Relaxed structures: InGaSeS

Hydrostatic pressure was applied to InGaSeS. The atoms and the lattice relaxed at each pressure.

InGaSeS (P3m1), at 1 GPa, relaxed in PBE+D3(BJ) (GPAW):
{"group": "P3m1", "cell": {"a": 3.784, "c": 15.84}, "sites": [["Ga", "1a", 0, 0, 0.0859], ["Ga", "1b", "1/3", "2/3", 0.5859], ["In", "1a", 0, 0, 0.9211], ["In", "1b", "1/3", "2/3", 0.4218], ["S", "1b", "1/3", "2/3", 0.1494], ["S", "1b", "1/3", "2/3", 0.8433], ["Se", "1a", 0, 0, 0.3326], ["Se", "1a", 0, 0, 0.6601]]}

InGaSeS (P3m1), at 2 GPa, relaxed in PBE+D3(BJ) (GPAW):
{"group": "P3m1", "cell": {"a": 3.76, "c": 15.654}, "sites": [["Ga", "1a", 0, 0, 0.0866], ["Ga", "1b", "1/3", "2/3", 0.5865], ["In", "1a", 0, 0, 0.9207], ["In", "1b", "1/3", "2/3", 0.4213], ["S", "1b", "1/3", "2/3", 0.1511], ["S", "1b", "1/3", "2/3", 0.8414], ["Se", "1a", 0, 0, 0.3306], ["Se", "1a", 0, 0, 0.6618]]}

InGaSeS (P3m1), at 3 GPa, relaxed in PBE+D3(BJ) (GPAW):
{"group": "P3m1", "cell": {"a": 3.738, "c": 15.512}, "sites": [["Ga", "1a", 0, 0, 0.0871], ["Ga", "1b", "1/3", "2/3", 0.587], ["In", "1a", 0, 0, 0.9204], ["In", "1b", "1/3", "2/3", 0.421], ["S", "1b", "1/3", "2/3", 0.1524], ["S", "1b", "1/3", "2/3", 0.8399], ["Se", "1a", 0, 0, 0.3291], ["Se", "1a", 0, 0, 0.6632]]}

InGaSeS (P3m1), at 4 GPa, relaxed in PBE+D3(BJ) (GPAW):
{"group": "P3m1", "cell": {"a": 3.717, "c": 15.397}, "sites": [["Ga", "1a", 0, 0, 0.0874], ["Ga", "1b", "1/3", "2/3", 0.5873], ["In", "1a", 0, 0, 0.9202], ["In", "1b", "1/3", "2/3", 0.4208], ["S", "1b", "1/3", "2/3", 0.1535], ["S", "1b", "1/3", "2/3", 0.8386], ["Se", "1a", 0, 0, 0.3278], ["Se", "1a", 0, 0, 0.6643]]}
